Monoclinic SnGe7Te8 from first principles

SnGe7Te8 was built from SnGe7Se8 (Cm; itself made from GeSe by substitution) by replacing Se by Te.

How was it computed?
rVV10: plane-wave DFT (our DFT code), gave the structure
PBE0@PBE: hybrid DFT (GPAW), at the rVV10 geometry

Computing times, on virtual CPUs of a shared Intel Xeon (Granite Rapids) server
Method | k-points | One run
rVV10 (our DFT code) | 4×4×2 | 3.9 min on 1 CPU
r2SCAN+rVV10 (our DFT code) | 4×4×2 | 64 s on 2 CPUs
PBE0@PBE (GPAW) | 2×2×1 | not given
One run is the wall time to compute the 16-atom cell from scratch, at fixed geometry with those k-points, plus any analysis of its bands, orbitals and charges, which differs between methods.

An atom moved by 1.1 Å as the cell relaxed, so its bonds may not be those that it was built with. Spin-orbit coupling is left out of the properties listed below, though the crystal holds Te. The geometry comes from the rVV10 functional, which tends to make lattice constants too large, by up to about 3%.

Where are the atoms?
The crystal is monoclinic (Cm). Its primitive cell in extended XYZ format, in Å:
16
Lattice="0.4701 -6.1821 0.0152 6.1926 0.3023 0.0152 -0.003 0.0027 12.4745" pbc="T T T"
Ge 4.775 -4.214 1.447
Ge 4.946 -1.432 10.774
Ge 4.598 -1.209 4.492
Ge 1.467 -1.294 1.823
Ge 2.036 -4.73 10.774
Ge 1.772 -4.412 4.492
Ge 1.872 -1.652 8.077
Te 4.936 -4.356 11.045
Te 4.781 -1.305 1.647
Te 1.943 -4.561 7.917
Te 1.719 -1.517 4.712
Te 1.633 -1.441 10.962
Te 1.889 -4.581 1.647
Te 4.767 -1.361 7.917
Te 5.079 -4.483 4.635
Sn 5.065 -4.47 7.679

What does the calculation predict?
Property | Method and value
Band gap (eV) | rVV10 gives 0.54, PBE0@PBE gives 1.40
Formation energy (eV/atom) | rVV10 gives −0.126
Volume per atom (Å³) | rVV10 gives 29.96
Harmonic-mean electron mass (m_e) | rVV10 gives 0.257

In rVV10 the gap is direct; the conduction edge is mainly Ge p and Te s.

What is known of its stability?
The polar vibrations of monochalcogenides of Ge, Sn or Pb are sensitive to the pseudopotential, the basis and, with a narrow gap or none, the k-mesh. Under one functional, two programs can differ on them by tens of cm⁻¹, and even on whether the cell is stable, so a difference between methods needn't come from the functional. At 0 K, rVV10 finds no imaginary vibration at the zone centre.